Tetragonal BaSrCa8 from first principles

BaSrCa8 was derived from SrCa4 (I4/m; itself made from Ca by substitution) by replacing 50% of the Sr by Ba in an ordered pattern.

How was it computed?
Our DFT code relaxed the cell in PBEsol, with our DFT code's soft PAW datasets, plane waves to 420 eV, Gaussian smearing of 0.1 eV. A copy was also relaxed with the machine-learned potential PET-OMat-S.

Computing times, on virtual CPUs of a shared Intel Xeon (Granite Rapids) server
Method | k-points | One run
PBEsol (our DFT code) | 6×4×4 | 47 s on 1 CPU
TPSS (Quantum ESPRESSO) | 6×4×4 | not given
PET-OMat-S | n/a | under 1 s on 1 CPU
One run is the wall time to compute the 10-atom cell from scratch, at fixed geometry with those k-points, plus any analysis of its bands, orbitals and charges, which differs between methods.

The density of states is a broadened average over interpolated bands, and can be 20% or more from the value at the Fermi level itself. A review of the runs doubts the density of states, as the average over energy may be far from the value at the Fermi level itself, and can even change the other way.

Where are the atoms?
The crystal is tetragonal (P4/m). Its primitive cell in extended XYZ format, in Å:
10
Lattice="0 0 5.6217 -8.7721 0 0 0 -8.7721 0" pbc="T T T"
Ca -1.739 -5.206 2.811
Ca -6.095 -0.872 0
Ca -2.677 -7.9 0
Ca -7.033 -3.566 2.811
Ca -5.206 -7.033 2.811
Ca -0.872 -2.677 0
Ca -7.9 -6.095 0
Ca -3.566 -1.739 2.811
Ba 0 0 2.811
Sr -4.386 -4.386 0

What does the calculation predict?
Property | PBEsol | PET-OMat-S
Formation energy (eV/atom) | 0.018 | 0.019
Volume per atom (Å³) | 43.26 | 45.26
Bulk modulus (GPa) | 16 | 15
Density of states within 0.4 eV of E_F (states/eV per atom) | 1.27 | n/a
Shear modulus (GPa) | 7 | 7

It has no band gap in PBEsol.

What is known of its stability?
At 0 K, PBEsol finds no imaginary vibration at the zone centre.